Relaxed structures: Ga3PSb2

One point defect at a time was put into Ga3PSb2: Sb vacancy (site 2 of 2); Ga-on-Sb antisite (site 2 of 2); O interstitial. The perfect cell has 24 atoms. Its lattice was held, and the atoms relaxed.

Ga3PSb2 (R3), relaxed in r2SCAN+D3(BJ)-ATM:
{"group": "R3", "cell": {"a": 7.169, "c": 20.525}, "sites": [["Ga", "3a", 0, 0, 0.1793], ["Ga", "3a", 0, 0, 0.4991], ["Ga", "3a", 0, 0, 0.8374], ["Ga", "9b", 0.0054, 0.3613, 0.6621], ["P", "3a", 0, 0, 0.2949], ["P", "3a", 0, 0, 0.9547], ["Sb", "3a", 0, 0, 0.6253], ["Sb", "9b", 0, 0.3252, 0.1243]]}

A neutral Sb vacancy (site 2 of 2) in Ga3PSb2 (R3), 24-atom cell, relaxed in r2SCAN:
23
Lattice="-7.2035 0 0 3.6017 6.2384 0 3.6017 2.0795 -13.7503" pbc="T T T"
Sb -1.07 1.76 -11.159
Sb 2.612 4.432 -11.159
Sb -1.543 6.285 -11.159
Ga 0 4.159 -10.326
Ga -3.602 2.079 -10.217
P -3.602 2.079 -7.853
P 0 4.159 -7.94
Ga 3.602 6.238 -7.765
Ga -1.225 2.152 -7.277
Ga 2.35 4.102 -7.277
Ga -1.125 6.223 -7.277
Sb -1.17 2.085 -4.511
Sb 2.381 4.182 -4.511
Sb -1.211 6.209 -4.511
Ga -3.602 2.079 -3.534
Ga 0 4.159 -3.383
Ga 3.602 6.238 -3.356
P 0 4.159 -0.99
Sb -3.602 2.079 -0.886
P 3.602 6.238 -0.924
Ga -0.991 2.104 -0.113
Ga 2.275 4.328 -0.113
Ga -1.284 6.045 -0.113

A neutral Sb vacancy (site 2 of 2) in Ga3PSb2 (R3), 24-atom cell, relaxed in PBEsol:
23
Lattice="-7.1764 0 0 3.5882 6.2149 0 3.5882 2.0716 -13.6857" pbc="T T T"
Sb -1.039 1.714 -11.067
Sb 2.623 4.458 -11.067
Sb -1.584 6.258 -11.067
Ga 0 4.143 -10.293
Ga -3.588 2.072 -10.18
P 0 4.143 -7.91
Ga 3.588 6.215 -7.852
P -3.588 2.072 -7.816
Ga -1.219 2.142 -7.264
Ga 2.343 4.089 -7.264
Ga -1.124 6.2 -7.264
Sb -1.161 2.065 -4.505
Sb 2.381 4.177 -4.505
Sb -1.22 6.188 -4.505
Ga -3.588 2.072 -3.512
Ga 0 4.143 -3.379
Ga 3.588 6.215 -3.313
P 0 4.143 -0.987
Sb -3.588 2.072 -0.858
P 3.588 6.215 -0.887
Ga -0.98 2.106 -0.087
Ga 2.254 4.313 -0.087
Ga -1.275 6.011 -0.087

A neutral Sb vacancy (site 2 of 2) in Ga3PSb2 (R3), 24-atom cell, relaxed in r2SCAN+D3(BJ)-ATM:
23
Lattice="-7.169 0 0 3.5845 6.2086 0 3.5845 2.0695 -13.6835" pbc="T T T"
Sb -1.057 1.739 -11.095
Sb 2.607 4.424 -11.095
Sb -1.55 6.254 -11.095
Ga 0 4.139 -10.279
Ga -3.585 2.07 -10.17
P 0 4.139 -7.901
P -3.585 2.07 -7.813
Ga 3.585 6.209 -7.756
Ga -1.218 2.14 -7.246
Ga 2.34 4.084 -7.246
Ga -1.123 6.193 -7.246
Sb -1.163 2.071 -4.494
Sb 2.372 4.166 -4.494
Sb -1.21 6.18 -4.494
Ga -3.585 2.07 -3.516
Ga 0 4.139 -3.372
Ga 3.585 6.209 -3.331
P 0 4.139 -0.988
Sb -3.585 2.07 -0.876
P 3.585 6.209 -0.91
Ga -0.985 2.097 -0.106
Ga 2.261 4.307 -0.106
Ga -1.276 6.013 -0.106

A neutral Ga-on-Sb antisite (site 2 of 2) in Ga3PSb2 (R3), 24-atom cell, relaxed in r2SCAN:
24
Lattice="-7.2035 0 0 3.6017 6.2384 0 3.6017 2.0795 -13.7503" pbc="T T T"
Sb -1.236 2.061 -11.153
Sb 2.435 4.137 -11.153
Sb -1.199 6.279 -11.153
Ga 0 4.159 -10.148
Ga 3.602 6.238 -10.129
Ga -3.602 2.079 -10.016
P 0 4.159 -7.768
P -3.602 2.079 -7.657
Ga 3.602 6.238 -7.64
Ga -1.198 2.121 -7.124
Ga 2.364 4.141 -7.124
Ga -1.166 6.215 -7.124
Sb -1.157 2.117 -4.371
Sb 2.346 4.178 -4.371
Sb -1.19 6.181 -4.371
Ga -3.602 2.079 -3.483
Ga 3.602 6.238 -3.31
Ga 0 4.159 -3.192
Sb -3.602 2.079 -0.853
P 3.602 6.238 -0.894
P 0 4.159 -0.802
Ga -1.016 2.06 -0.079
Ga 2.326 4.328 -0.079
Ga -1.31 6.089 -0.079

A neutral Ga-on-Sb antisite (site 2 of 2) in Ga3PSb2 (R3), 24-atom cell, relaxed in PBEsol:
24
Lattice="-7.1764 0 0 3.5882 6.2149 0 3.5882 2.0716 -13.6857" pbc="T T T"
Sb -1.233 2.049 -11.102
Sb 2.43 4.123 -11.102
Sb -1.197 6.258 -11.102
Ga 0 4.143 -10.105
Ga 3.588 6.215 -10.058
Ga -3.588 2.072 -9.958
P 0 4.143 -7.73
P -3.588 2.072 -7.604
Ga 3.588 6.215 -7.578
Ga -1.195 2.119 -7.099
Ga 2.351 4.121 -7.099
Ga -1.156 6.191 -7.099
Sb -1.147 2.115 -4.362
Sb 2.33 4.164 -4.362
Sb -1.183 6.151 -4.362
Ga -3.588 2.072 -3.474
Ga 3.588 6.215 -3.302
Ga 0 4.143 -3.166
P 3.588 6.215 -0.896
Sb -3.588 2.072 -0.849
P 0 4.143 -0.788
Ga -1.01 2.049 -0.083
Ga 2.319 4.316 -0.083
Ga -1.309 6.065 -0.083

A neutral Ga-on-Sb antisite (site 2 of 2) in Ga3PSb2 (R3), 24-atom cell, relaxed in r2SCAN+D3(BJ)-ATM:
24
Lattice="-7.169 0 0 3.5845 6.2086 0 3.5845 2.0695 -13.6835" pbc="T T T"
Sb -1.23 2.049 -11.101
Sb 2.425 4.118 -11.101
Sb -1.195 6.249 -11.101
Ga 0 4.139 -10.1
Ga 3.585 6.209 -10.071
Ga -3.585 2.07 -9.964
P 0 4.139 -7.73
P -3.585 2.07 -7.615
Ga 3.585 6.209 -7.594
Ga -1.192 2.111 -7.09
Ga 2.352 4.12 -7.09
Ga -1.16 6.185 -7.09
Sb -1.15 2.108 -4.355
Sb 2.334 4.159 -4.355
Sb -1.184 6.15 -4.355
Ga -3.585 2.07 -3.467
Ga 3.585 6.209 -3.295
Ga 0 4.139 -3.175
P 3.585 6.209 -0.891
Sb -3.585 2.07 -0.847
P 0 4.139 -0.797
Ga -1.01 2.049 -0.08
Ga 2.315 4.309 -0.08
Ga -1.305 6.059 -0.08

A neutral O interstitial in Ga3PSb2 (R3), 24-atom cell, relaxed in r2SCAN:
25
Lattice="-7.2035 0 0 3.6017 6.2384 0 3.6017 2.0795 -13.7503" pbc="T T T"
Sb 2.34 4.097 -11.263
Sb -1.352 2.073 -11.176
Sb -1.253 6.264 -11.238
Ga 3.52 6.214 -10.398
Ga -0.074 4.153 -10.273
Ga -3.733 2.069 -10.107
P -0.109 4.219 -7.871
Sb 3.488 6.144 -7.805
P -4.052 2.061 -7.739
Ga 2.048 4.072 -7.005
Ga -1.231 6.131 -7.002
O -2.741 2.424 -6.94
Ga -0.904 2.231 -6.844
Sb 2.401 4.164 -4.359
Sb -1.118 6.152 -4.352
Sb -1.018 2.11 -4.223
Ga -3.525 2.064 -3.584
Ga 3.69 6.196 -3.323
Ga 0.094 4.174 -3.16
Sb -3.619 2.063 -0.956
P 3.6 6.211 -0.927
P -0.005 4.166 -0.795
Ga -1.052 2.04 -0.161
Ga 2.332 4.299 -0.132
Ga -1.33 6.105 -0.097

A neutral O interstitial in Ga3PSb2 (R3), 24-atom cell, relaxed in PBEsol:
25
Lattice="-7.1764 0 0 3.5882 6.2149 0 3.5882 2.0716 -13.6857" pbc="T T T"
Sb 2.349 4.07 -11.22
Sb -1.225 6.256 -11.188
Sb -1.34 2.07 -11.138
Ga 3.521 6.19 -10.368
Ga -0.058 4.139 -10.244
Ga -3.692 2.067 -10.029
P -0.143 4.199 -7.855
Sb 3.443 6.113 -7.78
P -4.057 2.048 -7.676
Ga 2.002 4.052 -6.975
Ga -1.26 6.097 -6.975
Ga -0.915 2.219 -6.816
O -2.77 2.39 -6.811
Sb 2.398 4.154 -4.347
Sb -1.097 6.123 -4.338
Sb -0.987 2.114 -4.202
Ga -3.491 2.061 -3.582
Ga 3.695 6.173 -3.311
Ga 0.117 4.169 -3.12
Sb -3.607 2.058 -0.958
P 3.585 6.189 -0.93
P -0.005 4.154 -0.769
Ga -1.047 2.03 -0.179
Ga 2.326 4.289 -0.14
Ga -1.33 6.086 -0.111

A neutral O interstitial in Ga3PSb2 (R3), 24-atom cell, relaxed in r2SCAN+D3(BJ)-ATM:
25
Lattice="-7.169 0 0 3.5845 6.2086 0 3.5845 2.0695 -13.6835" pbc="T T T"
Sb 2.333 4.074 -11.211
Sb -1.24 6.238 -11.184
Sb -1.344 2.065 -11.125
Ga 3.506 6.184 -10.352
Ga -0.07 4.134 -10.228
Ga -3.708 2.061 -10.048
P -0.121 4.198 -7.84
Sb 3.459 6.113 -7.769
P -4.042 2.05 -7.694
Ga 2.025 4.052 -6.972
Ga -1.236 6.098 -6.97
O -2.742 2.411 -6.877
Ga -0.905 2.22 -6.812
Sb 2.394 4.146 -4.342
Sb -1.105 6.12 -4.335
Sb -1.003 2.101 -4.202
Ga -3.501 2.055 -3.573
Ga 3.68 6.165 -3.309
Ga 0.102 4.157 -3.138
Sb -3.601 2.053 -0.954
P 3.584 6.181 -0.925
P -0.004 4.147 -0.785
Ga -1.045 2.029 -0.164
Ga 2.324 4.279 -0.132
Ga -1.323 6.076 -0.098
